Relaxed structures: PtNiCu2Al6

Films of PtNiCu2Al6 with (010) faces were cut to different thicknesses. Each has the bulk's composition, and bare surfaces. Indices refer to the conventional cell of the ordered crystal (Cm). On the hexagonal axes of the simpler crystal in which Ni and Pt aren't told apart, (010) is of the type {11-20}. The in-plane lattice was held at the bulk's, and all atoms relaxed.

PtNiCu2Al6 (Cm), relaxed in PBEsol:
{"group": "Cm", "cell": {"a": 12.218, "b": 4.133, "c": 7.166, "beta": 125.89}, "sites": [["Al", "2a", 0.1743, 0, 0.5092], ["Al", "2a", 0.1859, 0.5, 0.0166], ["Al", "2a", 0.3241, 0.5, 0.4835], ["Al", "2a", 0.3254, 0, 0.9987], ["Al", "2a", 0.4886, 0.5, 0.998], ["Al", "2a", 0.4893, 0, 0.4815], ["Cu", "2a", 0.0776, 0.5, 0.246], ["Cu", "2a", 0.0778, 0, 0.742], ["Ni", "2a", 0.4294, 0.5, 0.2644], ["Pt", "2a", 0.4276, 0, 0.76]]}

The (010) surface of PtNiCu2Al6 (Cm), 4.1 Å film, relaxed in r2SCAN:
20
Lattice="9.9084 0.001 0 -0.0019 7.1785 0 0 0 15.0665" pbc="T T F"
Al 5.029 3.622 6.444
Cu 4.221 1.172 6.456
Cu 9.149 1.186 6.511
Al 0.017 3.596 6.47
Pt 0.734 6.026 6.479
Al 3.249 6.015 6.542
Al 6.674 1.092 6.642
Al 1.744 1.181 6.598
Ni 5.659 6.008 6.647
Al 8.103 5.999 6.556
Ni 0.706 2.418 8.419
Al 1.718 4.681 8.425
Al 3.149 2.409 8.511
Al 8.204 2.426 8.524
Al 6.697 4.771 8.469
Al 0.076 0.032 8.623
Al 4.972 0.007 8.597
Pt 5.689 2.437 8.588
Cu 4.194 4.775 8.555
Cu 9.174 4.762 8.61

The (010) surface of PtNiCu2Al6 (Cm), 4.1 Å film, relaxed in PBEsol:
20
Lattice="9.8978 0.0003 0 -0.0024 7.166 0 0 0 15.0665" pbc="T T F"
Al 5.031 3.62 6.426
Cu 4.223 1.167 6.462
Cu 9.145 1.176 6.517
Al 0.004 3.593 6.451
Pt 0.725 6.022 6.488
Al 3.242 6 6.529
Al 8.087 5.976 6.538
Al 6.673 1.092 6.637
Al 1.75 1.185 6.58
Ni 5.648 6.001 6.661
Ni 0.7 2.418 8.406
Al 1.723 4.675 8.43
Al 3.139 2.393 8.529
Al 8.193 2.418 8.538
Cu 4.195 4.759 8.55
Al 6.698 4.768 8.487
Al 0.083 0.037 8.641
Al 4.954 0.01 8.615
Pt 5.675 2.439 8.579
Cu 9.171 4.75 8.604

The (010) surface of PtNiCu2Al6 (Cm), 6.2 Å film, relaxed in r2SCAN:
30
Lattice="9.9084 0.001 0 -0.0019 7.1785 0 0 0 17.1331" pbc="T T F"
Al 5.106 3.691 6.407
Al 6.68 1.081 6.537
Cu 4.213 1.206 6.54
Cu 9.154 1.19 6.541
Al 0.148 3.535 6.474
Al 3.229 6.023 6.466
Al 8.076 5.987 6.468
Al 1.734 1.139 6.575
Pt 0.709 5.961 6.575
Ni 5.63 6.021 6.628
Al 9.906 0.04 8.567
Ni 0.701 2.422 8.567
Al 3.122 2.399 8.567
Al 8.18 2.381 8.567
Pt 5.694 2.484 8.567
Al 1.737 4.747 8.567
Cu 9.113 4.703 8.567
Cu 4.182 4.777 8.567
Al 6.673 4.899 8.567
Al 4.977 7.175 8.567
Ni 5.63 6.021 10.505
Al 1.734 1.139 10.558
Al 6.68 1.081 10.596
Cu 4.213 1.206 10.593
Cu 9.154 1.19 10.592
Pt 0.709 5.961 10.558
Al 0.148 3.535 10.659
Al 5.106 3.691 10.726
Al 3.229 6.023 10.667
Al 8.076 5.987 10.665

The (010) surface of PtNiCu2Al6 (Cm), 6.2 Å film, relaxed in PBEsol:
30
Lattice="9.8978 0.0003 0 -0.0024 7.166 0 0 0 17.1331" pbc="T T F"
Al 5.1 3.682 6.395
Al 6.68 1.077 6.55
Cu 4.213 1.205 6.539
Cu 9.148 1.182 6.535
Al 0.144 3.529 6.464
Al 3.223 6.001 6.459
Al 8.065 5.957 6.453
Al 1.738 1.139 6.582
Pt 0.704 5.956 6.572
Ni 5.622 6.013 6.628
Al 9.874 0.039 8.567
Ni 0.696 2.425 8.567
Al 3.118 2.4 8.567
Al 8.172 2.38 8.567
Pt 5.682 2.486 8.567
Cu 9.115 4.695 8.567
Al 1.741 4.753 8.567
Cu 4.187 4.767 8.567
Al 6.675 4.903 8.567
Al 4.948 7.164 8.567
Ni 5.622 6.013 10.505
Al 1.738 1.139 10.551
Al 6.68 1.077 10.583
Cu 4.213 1.205 10.595
Cu 9.148 1.182 10.598
Pt 0.704 5.956 10.561
Al 0.144 3.529 10.669
Al 5.1 3.682 10.738
Al 3.223 6.001 10.674
Al 8.065 5.957 10.68

The (010) surface of PtNiCu2Al6 (Cm), 8.3 Å film, relaxed in r2SCAN:
40
Lattice="9.9084 0.001 0 -0.0019 7.1785 0 0 0 19.1996" pbc="T T F"
Al 5.103 3.666 6.41
Al 6.67 1.09 6.514
Al 1.727 1.166 6.488
Cu 4.219 1.197 6.54
Cu 9.159 1.198 6.518
Al 0.138 3.539 6.459
Al 3.237 6.024 6.481
Al 8.079 5.983 6.487
Pt 0.709 5.978 6.552
Ni 5.635 6.008 6.634
Al 0.097 0.076 8.538
Al 3.104 2.383 8.506
Al 8.171 2.395 8.501
Al 1.731 4.739 8.524
Ni 0.688 2.423 8.612
Pt 5.674 2.424 8.619
Cu 9.119 4.736 8.601
Cu 4.179 4.779 8.6
Al 6.676 4.844 8.55
Al 5.042 7.147 8.578
Cu 4.166 1.146 10.598
Cu 9.134 1.19 10.6
Al 1.723 1.255 10.649
Al 0.089 3.557 10.622
Pt 0.718 6.013 10.581
Ni 5.641 6.013 10.587
Al 6.686 1.15 10.675
Al 5.051 3.666 10.661
Al 3.216 5.984 10.698
Al 8.057 5.972 10.693
Ni 0.682 2.418 12.565
Pt 5.664 2.389 12.648
Al 3.126 2.393 12.712
Al 8.193 2.435 12.718
Al 1.715 4.678 12.685
Cu 4.204 4.787 12.681
Al 6.68 4.756 12.712
Cu 9.172 4.787 12.66
Al 5.091 7.129 12.741
Al 0.149 0.076 12.79

The (010) surface of PtNiCu2Al6 (Cm), 8.3 Å film, relaxed in PBEsol:
40
Lattice="9.8978 0.0003 0 -0.0024 7.166 0 0 0 19.1996" pbc="T T F"
Al 0.134 3.534 6.449
Al 5.104 3.656 6.399
Al 6.669 1.088 6.517
Al 1.729 1.163 6.493
Cu 4.219 1.193 6.543
Cu 9.152 1.192 6.517
Al 3.232 6.006 6.48
Al 8.067 5.96 6.482
Pt 0.703 5.971 6.554
Ni 5.628 5.998 6.637
Al 0.079 0.076 8.542
Al 3.1 2.379 8.51
Al 8.161 2.389 8.507
Al 1.734 4.738 8.53
Ni 0.683 2.423 8.608
Pt 5.662 2.423 8.615
Cu 9.119 4.73 8.597
Cu 4.182 4.769 8.593
Al 6.674 4.84 8.557
Al 5.026 7.135 8.581
Cu 4.171 1.147 10.603
Cu 9.132 1.186 10.607
Al 1.726 1.257 10.643
Al 0.078 3.552 10.618
Pt 0.712 6.005 10.584
Ni 5.63 6.006 10.591
Al 6.685 1.155 10.67
Al 5.027 3.659 10.657
Al 3.211 5.972 10.693
Al 8.048 5.962 10.689
Ni 0.68 2.415 12.562
Pt 5.653 2.388 12.646
Al 3.12 2.376 12.718
Al 8.182 2.423 12.72
Al 1.719 4.67 12.683
Al 6.677 4.747 12.706
Cu 4.202 4.774 12.683
Cu 9.166 4.777 12.657
Al 0.156 0.073 12.801
Al 5.082 7.117 12.75
